Relaxed structures: AlB2N3

In AlB2N3, every N atom was replaced by P, As or Sb. Each began in the structure of AlB2N3, and the atoms and the lattice relaxed within its symmetry.

AlB2N3 (P-3m1), unstable to distortion according to a learned potential, relaxed in LDA (SIESTA):
{"group": "P-3m1", "cell": {"a": 2.691, "c": 19.283}, "sites": [["Al", "2c", 0, 0, 0.4037], ["B", "2c", 0, 0, 0.08], ["B", "2c", 0, 0, 0.2398], ["N", "2d", "1/3", "2/3", 0.24], ["N", "2d", "1/3", "2/3", 0.5687], ["N", "2d", "1/3", "2/3", 0.9198]]}

AlB2P3 (P-3m1), unstable to distortion according to a learned potential, relaxed in PBE+D3(BJ) (VASP):
{"group": "P-3m1", "cell": {"a": 3.227, "c": 20.146}, "sites": [["Al", "2c", 0, 0, 0.3656], ["B", "2c", 0, 0, 0.0818], ["B", "2c", 0, 0, 0.2573], ["P", "2d", "1/3", "2/3", 0.242], ["P", "2d", "1/3", "2/3", 0.5632], ["P", "2d", "1/3", "2/3", 0.9156]]}

AlB2P3 (P-3m1), unstable to distortion according to a learned potential, relaxed in r2SCAN+D3(BJ) (VASP):
{"group": "P-3m1", "cell": {"a": 3.234, "c": 21.141}, "sites": [["Al", "2c", 0, 0, 0.3614], ["B", "2c", 0, 0, 0.0837], ["B", "2c", 0, 0, 0.2575], ["P", "2d", "1/3", "2/3", 0.2443], ["P", "2d", "1/3", "2/3", 0.5726], ["P", "2d", "1/3", "2/3", 0.9153]]}

AlB2As3 (P-3m1), unstable to distortion according to a learned potential, relaxed in PBE+D3(BJ) (VASP):
{"group": "P-3m1", "cell": {"a": 3.363, "c": 19.905}, "sites": [["Al", "2c", 0, 0, 0.3447], ["As", "2d", "1/3", "2/3", 0.2102], ["As", "2d", "1/3", "2/3", 0.5766], ["As", "2d", "1/3", "2/3", 0.9197], ["B", "2c", 0, 0, 0.0443], ["B", "2c", 0, 0, 0.2387]]}

AlB2As3 (P-3m1), unstable to distortion according to a learned potential, relaxed in r2SCAN+D3(BJ) (VASP):
{"group": "P-3m1", "cell": {"a": 3.373, "c": 20.194}, "sites": [["Al", "2c", 0, 0, 0.344], ["As", "2d", "1/3", "2/3", 0.2119], ["As", "2d", "1/3", "2/3", 0.5811], ["As", "2d", "1/3", "2/3", 0.9216], ["B", "2c", 0, 0, 0.0451], ["B", "2c", 0, 0, 0.2384]]}

AlB2As3 (P-3m1), unstable to distortion according to a learned potential, relaxed in LDA (SIESTA):
{"group": "P-3m1", "cell": {"a": 3.367, "c": 19.928}, "sites": [["Al", "2c", 0, 0, 0.3457], ["As", "2d", "1/3", "2/3", 0.2109], ["As", "2d", "1/3", "2/3", 0.5763], ["As", "2d", "1/3", "2/3", 0.9201], ["B", "2c", 0, 0, 0.0449], ["B", "2c", 0, 0, 0.2392]]}

AlB2Sb3 (P-3m1), unstable to distortion according to a learned potential, relaxed in PBE+D3(BJ) (VASP):
{"group": "P-3m1", "cell": {"a": 3.627, "c": 21.552}, "sites": [["Al", "2c", 0, 0, 0.338], ["B", "2c", 0, 0, 0.0382], ["B", "2c", 0, 0, 0.242], ["Sb", "2d", "1/3", "2/3", 0.2068], ["Sb", "2d", "1/3", "2/3", 0.5781], ["Sb", "2d", "1/3", "2/3", 0.9177]]}

AlB2Sb3 (P-3m1), unstable to distortion according to a learned potential, relaxed in r2SCAN+D3(BJ) (VASP):
{"group": "P-3m1", "cell": {"a": 3.64, "c": 21.855}, "sites": [["Al", "2c", 0, 0, 0.335], ["B", "2c", 0, 0, 0.0378], ["B", "2c", 0, 0, 0.2401], ["Sb", "2d", "1/3", "2/3", 0.2057], ["Sb", "2d", "1/3", "2/3", 0.5839], ["Sb", "2d", "1/3", "2/3", 0.9187]]}

AlB2Sb3 (P-3m1), unstable to distortion according to a learned potential, relaxed in LDA (SIESTA):
{"group": "P-3m1", "cell": {"a": 3.632, "c": 21.53}, "sites": [["Al", "2c", 0, 0, 0.3389], ["B", "2c", 0, 0, 0.0389], ["B", "2c", 0, 0, 0.2422], ["Sb", "2d", "1/3", "2/3", 0.2075], ["Sb", "2d", "1/3", "2/3", 0.5783], ["Sb", "2d", "1/3", "2/3", 0.9182]]}
